Orthorhombic BaAgSi2 from first principles

This crystal was modelled from BaPtSi2 (Pmmn) by replacing Pt by Ag.

Method
r2SCAN: meta-GGA DFT, gave the structure
HSE06: hybrid DFT, relaxed for itself
PBEsol: plane-wave DFT, relaxed for itself
PET-OMat-S: machine-learned potential, relaxed for itself

Computing times, on virtual CPUs of a shared Intel Xeon server
Method | k-points | One run
r2SCAN | 9×5×6 | 2.4 min on 1 CPU
PBEsol | 9×5×6 | 80 s on 1 CPU
r2SCAN+rVV10 | 9×5×6 | 83 s on 1 CPU
HSE06 | 7×4×5 | 2.2 min on 4 CPUs
PET-OMat-S | n/a | under 1 s on 1 CPU
One run is the wall time to compute the 8-atom cell from scratch, at fixed geometry with those k-points, plus any analysis of its bands, orbitals and charges, which differs between methods.

A machine-learned potential finds that this structure, once disturbed, distorts and gains at least 96 meV per atom. HSE06 tends to make a metal's bands too wide and its moments too large, so a GGA is often nearer to measurement. The density of states is a broadened average over interpolated bands, and can be 20% or more from the value at the Fermi level itself.

Structure
The crystal is orthorhombic (Pmmn). Its primitive cell in JSON:
{"lattice_angstrom": [[4.5023, 0.0, 0.0], [0.0, 6.6784, 0.0], [0.0, 0.0, 6.6098]], "species": ["Si", "Si", "Si", "Si", "Ba", "Ba", "Ag", "Ag"], "fractional": [[0.5, 0.3179, 0.6558], [0.0, 0.1821, 0.3442], [0.5, 0.6821, 0.6558], [0.0, 0.8179, 0.3442], [0.5, 0.5, 0.1451], [0.0, 0.0, 0.8549], [0.5, 0.0, 0.4043], [0.0, 0.5, 0.5957]]}

Properties
Method | Formation energy (eV/atom) | Volume per atom (Å³) | Density of states at E_F (states/eV per atom) | Highest phonon at Γ (cm⁻¹)
r2SCAN | −0.201 | 24.84 | 0.34 | n/a
HSE06 | −0.164 | 24.78 | 0.30 | 352
PBEsol | −0.256 | 23.60 | 0.36 | 333
PET-OMat-S | −0.178 | 24.86 | n/a | 323

It has no band gap in r2SCAN. It has none in HSE06 either.

Stability
At 0 K, PBEsol finds it unstable, with imaginary vibration at the zone centre (down to 35i cm⁻¹).